Relaxed structures: HfPt2Se5Te

Biaxial strain was applied to HfPt2Se5Te in the (0001) plane. Positive strain is tensile. Indices refer to the conventional cell of the ordered crystal (P3m1). The atoms and the rest of the lattice relaxed, so that the only stress is the imposed one.

HfPt2Se5Te (P3m1), relaxed in r2SCAN+rVV10:
{"group": "P3m1", "cell": {"a": 3.758, "c": 17.193}, "sites": [["Hf", "1a", 0, 0, 0.9883], ["Pt", "1a", 0, 0, 0.3515], ["Pt", "1a", 0, 0, 0.6532], ["Se", "1b", "1/3", "2/3", 0.4259], ["Se", "1b", "1/3", "2/3", 0.7282], ["Se", "1c", "2/3", "1/3", 0.2766], ["Se", "1c", "2/3", "1/3", 0.5789], ["Se", "1c", "2/3", "1/3", 0.9001], ["Te", "1b", "1/3", "2/3", 0.0973]]}

HfPt2Se5Te (P3m1), -1.5% biaxial strain in the (0001) plane, relaxed in r2SCAN+rVV10:
{"group": "P3m1", "cell": {"a": 3.702, "c": 17.58}, "sites": [["Hf", "1a", 0, 0, 0.9879], ["Pt", "1a", 0, 0, 0.3498], ["Pt", "1a", 0, 0, 0.6556], ["Se", "1b", "1/3", "2/3", 0.4243], ["Se", "1b", "1/3", "2/3", 0.7306], ["Se", "1c", "2/3", "1/3", 0.2748], ["Se", "1c", "2/3", "1/3", 0.5812], ["Se", "1c", "2/3", "1/3", 0.9001], ["Te", "1b", "1/3", "2/3", 0.0958]]}

HfPt2Se5Te (P3m1), -1.5% biaxial strain in the (0001) plane, relaxed in rVV10:
{"group": "P3m1", "cell": {"a": 3.778, "c": 17.338}, "sites": [["Hf", "1a", 0, 0, 0.9883], ["Pt", "1a", 0, 0, 0.35], ["Pt", "1a", 0, 0, 0.6547], ["Se", "1b", "1/3", "2/3", 0.4272], ["Se", "1b", "1/3", "2/3", 0.7323], ["Se", "1c", "2/3", "1/3", 0.2725], ["Se", "1c", "2/3", "1/3", 0.5778], ["Se", "1c", "2/3", "1/3", 0.8984], ["Te", "1b", "1/3", "2/3", 0.0989]]}

HfPt2Se5Te (P3m1), -0.75% biaxial strain in the (0001) plane, relaxed in r2SCAN+rVV10:
{"group": "P3m1", "cell": {"a": 3.73, "c": 17.382}, "sites": [["Hf", "1a", 0, 0, 0.9882], ["Pt", "1a", 0, 0, 0.3506], ["Pt", "1a", 0, 0, 0.6543], ["Se", "1b", "1/3", "2/3", 0.4251], ["Se", "1b", "1/3", "2/3", 0.7294], ["Se", "1c", "2/3", "1/3", 0.2757], ["Se", "1c", "2/3", "1/3", 0.58], ["Se", "1c", "2/3", "1/3", 0.9002], ["Te", "1b", "1/3", "2/3", 0.0965]]}

HfPt2Se5Te (P3m1), -0.75% biaxial strain in the (0001) plane, relaxed in rVV10:
{"group": "P3m1", "cell": {"a": 3.806, "c": 17.163}, "sites": [["Hf", "1a", 0, 0, 0.9886], ["Pt", "1a", 0, 0, 0.3504], ["Pt", "1a", 0, 0, 0.654], ["Se", "1b", "1/3", "2/3", 0.4274], ["Se", "1b", "1/3", "2/3", 0.7315], ["Se", "1c", "2/3", "1/3", 0.2729], ["Se", "1c", "2/3", "1/3", 0.5772], ["Se", "1c", "2/3", "1/3", 0.8985], ["Te", "1b", "1/3", "2/3", 0.0995]]}

HfPt2Se5Te (P3m1), +0.75% biaxial strain in the (0001) plane, relaxed in r2SCAN+rVV10:
{"group": "P3m1", "cell": {"a": 3.787, "c": 17.004}, "sites": [["Hf", "1a", 0, 0, 0.9886], ["Pt", "1a", 0, 0, 0.3524], ["Pt", "1a", 0, 0, 0.652], ["Se", "1b", "1/3", "2/3", 0.4267], ["Se", "1b", "1/3", "2/3", 0.727], ["Se", "1c", "2/3", "1/3", 0.2775], ["Se", "1c", "2/3", "1/3", 0.5779], ["Se", "1c", "2/3", "1/3", 0.9001], ["Te", "1b", "1/3", "2/3", 0.098]]}

HfPt2Se5Te (P3m1), +0.75% biaxial strain in the (0001) plane, relaxed in rVV10:
{"group": "P3m1", "cell": {"a": 3.864, "c": 16.853}, "sites": [["Hf", "1a", 0, 0, 0.9889], ["Pt", "1a", 0, 0, 0.351], ["Pt", "1a", 0, 0, 0.6529], ["Se", "1b", "1/3", "2/3", 0.4278], ["Se", "1b", "1/3", "2/3", 0.73], ["Se", "1c", "2/3", "1/3", 0.274], ["Se", "1c", "2/3", "1/3", 0.5764], ["Se", "1c", "2/3", "1/3", 0.8987], ["Te", "1b", "1/3", "2/3", 0.1003]]}

HfPt2Se5Te (P3m1), +1.5% biaxial strain in the (0001) plane, relaxed in r2SCAN+rVV10:
{"group": "P3m1", "cell": {"a": 3.815, "c": 16.813}, "sites": [["Hf", "1a", 0, 0, 0.9889], ["Pt", "1a", 0, 0, 0.3529], ["Pt", "1a", 0, 0, 0.6511], ["Se", "1b", "1/3", "2/3", 0.4271], ["Se", "1b", "1/3", "2/3", 0.7261], ["Se", "1c", "2/3", "1/3", 0.278], ["Se", "1c", "2/3", "1/3", 0.577], ["Se", "1c", "2/3", "1/3", 0.9001], ["Te", "1b", "1/3", "2/3", 0.0987]]}

HfPt2Se5Te (P3m1), +1.5% biaxial strain in the (0001) plane, relaxed in rVV10:
{"group": "P3m1", "cell": {"a": 3.893, "c": 16.699}, "sites": [["Hf", "1a", 0, 0, 0.9891], ["Pt", "1a", 0, 0, 0.3512], ["Pt", "1a", 0, 0, 0.6524], ["Se", "1b", "1/3", "2/3", 0.4279], ["Se", "1b", "1/3", "2/3", 0.7294], ["Se", "1c", "2/3", "1/3", 0.2743], ["Se", "1c", "2/3", "1/3", 0.5761], ["Se", "1c", "2/3", "1/3", 0.8989], ["Te", "1b", "1/3", "2/3", 0.1007]]}

HfPt2Se5Te (P3m1), +1.5% biaxial strain in the (0001) plane, other dimensions held, relaxed in r2SCAN+rVV10:
{"group": "P3m1", "cell": {"a": 3.815, "c": 17.202}, "sites": [["Hf", "1a", 0, 0, 0.9885], ["Pt", "1a", 0, 0, 0.353], ["Pt", "1a", 0, 0, 0.6514], ["Se", "1b", "1/3", "2/3", 0.4258], ["Se", "1b", "1/3", "2/3", 0.7249], ["Se", "1c", "2/3", "1/3", 0.2796], ["Se", "1c", "2/3", "1/3", 0.5788], ["Se", "1c", "2/3", "1/3", 0.9017], ["Te", "1b", "1/3", "2/3", 0.0962]]}

HfPt2Se5Te (P3m1), +1.5% biaxial strain in the (0001) plane, other dimensions held, relaxed in rVV10:
{"group": "P3m1", "cell": {"a": 3.893, "c": 17.007}, "sites": [["Hf", "1a", 0, 0, 0.9889], ["Pt", "1a", 0, 0, 0.3516], ["Pt", "1a", 0, 0, 0.6523], ["Se", "1b", "1/3", "2/3", 0.4271], ["Se", "1b", "1/3", "2/3", 0.7282], ["Se", "1c", "2/3", "1/3", 0.2759], ["Se", "1c", "2/3", "1/3", 0.577], ["Se", "1c", "2/3", "1/3", 0.9002], ["Te", "1b", "1/3", "2/3", 0.0989]]}
